Zr3Ti3Sn2 (Pm)

Zr3Ti3Sn2 was derived from Ti3Sn (Pmmn) by replacing 50% of the Ti by Zr in an ordered pattern.

Structure relaxed by r2SCAN in the program VASP. Relaxed separately: PBEsol (VASP), the machine-learned potential PET-OMAD-S and BEEF-vdW (VASP).

Computing times, on virtual CPUs of a shared Intel Xeon server
Method | k-points | One run
r2SCAN (VASP) | 8×6×7 | not given
r2SCAN (GPAW) | 8×6×7 | 12 min on 8 CPUs
PBEsol (VASP) | 8×6×7 | not given
BEEF-vdW (VASP) | 8×6×7 | not given
LAK (VASP) | 8×6×7 | not given
PET-OMAD-S | n/a | under 1 s on 1 CPU
One run is the wall time to compute the 8-atom cell from scratch, at fixed geometry with those k-points, plus any analysis of its bands, orbitals and charges, which differs between methods.

BEEF-vdW is a GGA with nonlocal correlation for dispersion forces, fitted with surface chemistry in mind. The density of states is a broadened average over interpolated bands, and can be 20% or more from the value at the Fermi level itself.

Property | r2SCAN | PBEsol | PET-OMAD-S | BEEF-vdW
Formation energy (eV/atom) | −0.321 | −0.340 | −0.339 | −0.265
Volume per atom (Å³) | 20.31 | 19.68 | 19.61 | 20.50
Bulk modulus (GPa) | n/a | n/a | 106 | n/a
Density of states within 0.4 eV of E_F (states/eV per atom) | 0.94 | 1.04 | n/a | 1.09

It has no band gap in r2SCAN, and the states at the Fermi level are mainly Ti d and Zr d.

At 0 K, PET-OMAD-S finds no imaginary vibration in a supercell of 64 atoms. Its r2SCAN energy of mixing from Ti3Sn and Zr3Sn in the Pmmn structure is +31 meV/atom.

The crystal is monoclinic (Pm). Its primitive cell in fractional coordinates:
a, b, c = 4.913, 5.919, 5.588 Å; α, β, γ = 89.46°, 90°, 90°
Zr 0.5 0.5069 0.1318
Zr 0 0.9948 0.8643
Zr 0 0.2516 0.3599
Ti 0.5 0.2514 0.6521
Ti 0.5 0.7408 0.6313
Ti 0 0.7534 0.3599
Sn 0.5 0.0007 0.1751
Sn 0 0.5005 0.8256